Relaxed structures: ZrTiV2N4

The amount of B in ZrTiV2N4 was varied, by putting it in place of one N atom (next to 3 Ti and 3 Zr) in cells of 48 and 16 atoms. In each cell the atoms and the lattice relaxed.

ZrTiV2N4 (R-3m), relaxed in r2SCAN+D3(BJ):
{"group": "R-3m", "cell": {"a": 3.005, "c": 58.62}, "sites": [["N", "6c", 0, 0, 0.0685], ["N", "6c", 0, 0, 0.187], ["N", "6c", 0, 0, 0.3128], ["N", "6c", 0, 0, 0.4406], ["Ti", "3a", 0, 0, 0], ["Ti", "3b", 0, 0, 0.5], ["V", "6c", 0, 0, 0.1265], ["V", "6c", 0, 0, 0.246], ["Zr", "6c", 0, 0, 0.3779]]}

B substituting for N (next to 3 Ti and 3 Zr) in ZrTiV2N4 (R-3m), 4.17% B, relaxed in r2SCAN (doubtful: the cells may differ in a second way, such as a distortion that only some of them made, so their differences needn't come from the stated change):
48
Lattice="0.0032 5.2572 -0.0002 4.5576 2.6313 -0.0004 -1.518 -0.8764 -19.5972" pbc="T T T"
Ti 0.01 1.751 -19.592
Ti 3.035 1.752 -19.594
Ti 1.524 4.391 -19.592
N 0.01 0.006 -18.365
N 1.522 2.623 -18.344
N 3.035 5.264 -18.345
Zr 0.001 3.512 -16.96
Zr 3.046 3.502 -16.96
Zr 1.514 0.874 -16.933
N -0.005 1.728 -15.561
N 3.068 1.771 -15.562
N 1.497 4.388 -15.562
V 1.526 2.617 -14.54
V 3.032 5.271 -14.54
V -0.001 -0.001 -14.275
N 1.579 0.912 -13.28
N 0 3.434 -13.281
N 2.977 3.541 -13.281
V -0.005 1.566 -12.203
V 3.193 1.844 -12.196
V 1.357 4.47 -12.204
N 1.51 2.634 -10.998
N 3.04 5.248 -10.998
N 0.003 0.002 -10.941
Ti 1.517 0.876 -9.808
Ti 0.015 3.499 -9.812
Ti 3.041 3.521 -9.812
N 3.029 1.749 -8.667
N 0.001 1.762 -8.608
N 1.53 4.377 -8.609
V -0.17 -0.098 -7.398
V 1.681 2.533 -7.385
V 3.037 5.446 -7.385
N 1.451 0.838 -6.331
N 0.065 3.478 -6.331
N 3.048 3.575 -6.331
V 3.031 1.75 -5.297
V 0.011 1.766 -5.121
V 1.538 4.384 -5.121
N -0.018 -0.011 -4.053
N 1.548 2.62 -4.049
N 3.046 5.288 -4.049
Zr 1.512 0.873 -2.624
Zr 0.013 3.501 -2.622
Zr 3.041 3.518 -2.622
N 0.003 1.753 -1.199
B 3.041 1.756 -1.201
N 1.523 4.383 -1.199

B substituting for N (next to 3 Ti and 3 Zr) in ZrTiV2N4 (R-3m), 4.17% B, relaxed in PBEsol (doubtful: the cells may differ in a second way, such as a distortion that only some of them made, so their differences needn't come from the stated change):
48
Lattice="0.0035 5.212 0 4.519 2.609 0 -1.5064 -0.8697 -19.4855" pbc="T T T"
Ti -1.499 -0.865 -19.472
Ti -0.004 1.743 -19.471
Ti 1.511 4.337 -19.471
N 0.008 0.005 -18.26
N 1.508 2.599 -18.248
N 3.009 5.219 -18.248
Zr 0.001 3.477 -16.865
Zr 3.015 3.475 -16.865
Zr 1.504 0.868 -16.846
N -0.005 1.719 -15.457
N 3.033 1.751 -15.456
N 1.489 4.348 -15.456
V 1.505 2.599 -14.426
V 3.007 5.216 -14.426
V 0.001 0 -14.26
N 1.558 0.899 -13.198
N -0.005 3.415 -13.196
N 2.959 3.5 -13.196
V -0.006 1.564 -12.121
V 3.151 1.819 -12.092
V 1.355 4.425 -12.121
N 1.496 2.611 -10.954
N 3.013 5.202 -10.954
N 0.004 0.002 -10.872
Ti 0.011 3.468 -9.752
Ti 3.012 3.487 -9.752
Ti 1.507 0.87 -9.749
N 2.998 1.731 -8.616
N 0.001 1.748 -8.541
N 1.518 4.339 -8.541
V -0.141 -0.081 -7.402
V 1.646 2.523 -7.36
V 3.012 5.376 -7.36
N 1.446 0.835 -6.295
N 0.057 3.458 -6.303
N 3.027 3.532 -6.303
V 3.008 1.737 -5.232
V 0.006 1.756 -5.097
V 1.528 4.339 -5.097
N -0.02 -0.012 -4.046
N 1.538 2.596 -4.038
N 3.021 5.245 -4.038
Zr 1.491 0.861 -2.617
Zr 0.023 3.465 -2.613
Zr 3.016 3.5 -2.613
N 0.004 1.738 -1.193
B 3.015 1.741 -1.196
N 1.51 4.346 -1.193

B substituting for N (next to 3 Ti and 3 Zr) in ZrTiV2N4 (R-3m), 4.17% B, relaxed in r2SCAN+D3(BJ) (doubtful: the cells may differ in a second way, such as a distortion that only some of them made, so their differences needn't come from the stated change):
48
Lattice="0.0031 5.2348 -0.0002 4.5382 2.6201 -0.0004 -1.5114 -0.8726 -19.5144" pbc="T T T"
Ti 0.01 1.744 -19.508
Ti 3.025 1.746 -19.511
Ti 1.519 4.372 -19.508
N 0.01 0.006 -18.288
N 1.516 2.612 -18.269
N 3.023 5.242 -18.27
Zr 1.51 0.872 -16.861
Zr 0.002 3.497 -16.887
Zr 3.033 3.488 -16.887
N -0.006 1.722 -15.489
N 3.06 1.766 -15.493
N 1.491 4.369 -15.49
V 1.522 2.601 -14.471
V 3.016 5.252 -14.471
V -0.001 -0.001 -14.212
N 1.574 0.908 -13.222
N 0.001 3.417 -13.222
N 2.963 3.528 -13.223
V -0.006 1.565 -12.146
V 3.175 1.833 -12.142
V 1.355 4.448 -12.146
N 1.503 2.624 -10.954
N 3.027 5.225 -10.954
N 0.002 0.001 -10.892
Ti 1.509 0.871 -9.769
Ti 0.012 3.483 -9.769
Ti 3.026 3.503 -9.769
N 3.015 1.741 -8.631
N 0.001 1.753 -8.569
N 1.522 4.359 -8.569
V -0.163 -0.094 -7.377
V 1.665 2.524 -7.357
V 3.021 5.415 -7.358
N 1.441 0.832 -6.305
N 0.066 3.464 -6.307
N 3.036 3.56 -6.308
V 3.018 1.742 -5.279
V 0.01 1.765 -5.103
V 1.536 4.361 -5.103
N -0.019 -0.011 -4.043
N 1.544 2.608 -4.036
N 3.034 5.268 -4.037
Zr 1.505 0.869 -2.616
Zr 0.014 3.485 -2.613
Zr 3.028 3.504 -2.613
N 0.004 1.745 -1.193
B 3.029 1.749 -1.198
N 1.517 4.365 -1.194

B substituting for N (next to 3 Ti and 3 Zr) in ZrTiV2N4 (R-3m), 12.5% B, relaxed in r2SCAN:
16
Lattice="1.5268 2.6444 0 -1.5268 2.6444 0 0 -1.763 19.6884" pbc="T T T"
Ti 0 0 0.088
N 0 3.526 1.361
Zr 0 1.763 2.736
N 0 0 4.098
V 0 3.526 5.172
N 0 1.763 6.367
V 0 0 7.535
N 0 3.526 8.651
Ti 0 1.763 9.797
N 0 0 11.009
V 0 3.526 12.282
N 0 1.763 13.273
V 0 0 14.328
N 0 3.526 15.532
Zr 0 1.763 16.963
B 0 0 18.47

B substituting for N (next to 3 Ti and 3 Zr) in ZrTiV2N4 (R-3m), 12.5% B, relaxed in PBEsol:
16
Lattice="1.5144 2.623 0 -1.5144 2.623 0 0 -1.7487 19.5721" pbc="T T T"
Ti 0 0 0.107
N 0 3.497 1.343
Zr 0 1.749 2.725
N 0 0 4.095
V 0 3.497 5.146
N 0 1.749 6.335
V 0 0 7.496
N 0 3.497 8.592
Ti 0 1.749 9.736
N 0 0 10.951
V 0 3.497 12.186
N 0 1.749 13.191
V 0 0 14.248
N 0 3.497 15.43
Zr 0 1.749 16.849
B 0 0 18.362

B substituting for N (next to 3 Ti and 3 Zr) in ZrTiV2N4 (R-3m), 12.5% B, relaxed in r2SCAN+D3(BJ):
16
Lattice="1.5204 2.6333 0 -1.5204 2.6333 0 0 -1.7556 19.6068" pbc="T T T"
Ti 0 0 0.089
N 0 3.511 1.352
Zr 0 1.756 2.725
N 0 0 4.086
V 0 3.511 5.155
N 0 1.756 6.342
V 0 0 7.505
N 0 3.511 8.615
Ti 0 1.756 9.757
N 0 0 10.964
V 0 3.511 12.225
N 0 1.756 13.217
V 0 0 14.269
N 0 3.511 15.465
Zr 0 1.756 16.892
B 0 0 18.394

B substituting for N (next to 3 Ti and 3 Zr) in ZrTiV2N4 (R-3m), 12.5% B, relaxed in HSE06:
16
Lattice="1.5244 2.6404 0 -1.5244 2.6404 0 0 -1.7603 19.4348" pbc="T T T"
Ti 0 0 0.083
N 0 3.521 1.339
Zr 0 1.76 2.715
N 0 0 4.049
V 0 3.521 5.111
N 0 1.76 6.29
V 0 0 7.454
N 0 3.521 8.562
Ti 0 1.76 9.667
N 0 0 10.883
V 0 3.521 12.191
N 0 1.76 13.107
V 0 0 14.066
N 0 3.521 15.314
Zr 0 1.76 16.714
B 0 0 18.216
